Relaxed structures: ScInO3

In ScInO3, every In atom was replaced by Al, Ga or Y. Each began in the structure of ScInO3, and the atoms and the lattice relaxed within its symmetry.

ScAlO3 (R-3), relaxed in LDA:
{"group": "R-3", "cell": {"a": 4.987, "c": 13.539}, "sites": [["Al", "6c", 0, 0, 0.3473], ["O", "18f", 0.0197, 0.3779, 0.9216], ["Sc", "6c", 0, 0, 0.1384]]}

ScGaO3 (R-3), relaxed in LDA:
{"group": "R-3", "cell": {"a": 5.108, "c": 13.655}, "sites": [["Ga", "6c", 0, 0, 0.3523], ["O", "18f", 0.0153, 0.3091, 0.2525], ["Sc", "6c", 0, 0, 0.1411]]}

ScYO3 (R-3), relaxed in LDA:
{"group": "R-3", "cell": {"a": 5.47, "c": 14.436}, "sites": [["O", "18f", 0.0223, 0.3048, 0.7528], ["Sc", "6c", 0, 0, 0.1475], ["Y", "6c", 0, 0, 0.363]]}

ScYO3 (R-3), held on the lattice of ScInO3, relaxed in LDA:
{"group": "R-3", "cell": {"a": 5.361, "c": 14.193}, "sites": [["O", "18f", 0.0255, 0.3054, 0.7521], ["Sc", "6c", 0, 0, 0.1475], ["Y", "6c", 0, 0, 0.3646]]}
